Computed properties of SnPbSi2O8 (Pm)

SnPbSi2O8 was derived from SnGeSi2O8 (Pm; itself made from SiO2 by substitution) by replacing Ge by Pb.

We optimised the atoms and lattice with plane-wave PBEsol in VASP, keeping the symmetry. We then ran the hybrid HSE06@PBE (GPAW) on the result. For comparison we relaxed it with the machine-learned potential MACE-MPA-0.

Computing times, on virtual CPUs of a shared Intel Xeon server
Method | k-points | One run
PBEsol (VASP) | 6×9×3 | not given
TPSS (VASP) | 6×9×3 | not given
HSE06@PBE (GPAW) | 3×5×2 | 2.8 min on 4 CPUs
MACE-MPA-0 | n/a | under 1 s on 1 CPU
One run is the wall time to compute the 12-atom cell from scratch, at fixed geometry with those k-points, plus any analysis of its bands, orbitals and charges, which differs between methods.

Spin-orbit coupling is left out of the properties listed below, though the crystal holds Pb.

Band gap (eV): PBEsol gives 0.81, HSE06@PBE gives 2.37
Formation energy (eV/atom): PBEsol gives −1.905, MACE-MPA-0 gives −1.917
Volume per atom (Å³): PBEsol gives 10.37, MACE-MPA-0 gives 10.72
Bulk modulus (GPa): MACE-MPA-0 gives 191
Harmonic-mean electron mass (m_e): PBEsol gives 0.289
Harmonic-mean hole mass (m_e): PBEsol gives 2.76

In PBEsol the gap is direct; the valence edge is mainly O p; the conduction edge is mainly O p, O s and Pb s.

At 0 K, MACE-MPA-0 finds no imaginary vibration in a supercell of 48 atoms.

Monoclinic, Pm (No. 6), with a = 4.449 Å, b = 2.992 Å, c = 9.346 Å, β = 90.1°
O 1a (0.296, 0, 0.644), 1b (0.246, 1/2, 0.871), 1a (0.676, 0, 0.808), 1b (0.797, 1/2, 0.599), 1a (0.289, 0, 0.176), 1b (0.175, 1/2, 0.434), 1a (0.732, 0, 0.376), 1b (0.772, 1/2, 0.092)
Si 1b (0.504, 1/2, 0.727), 1a (0.001, 0, 0.516)
Pb 1a (0.007, 0, 0.981)
Sn 1b (0.504, 1/2, 0.277)

Si has 6 O at 1.77 to 1.92 Å; Sn has 6 O at 2.01 to 2.10 Å; Pb has 6 O at 2.10 to 2.21 Å.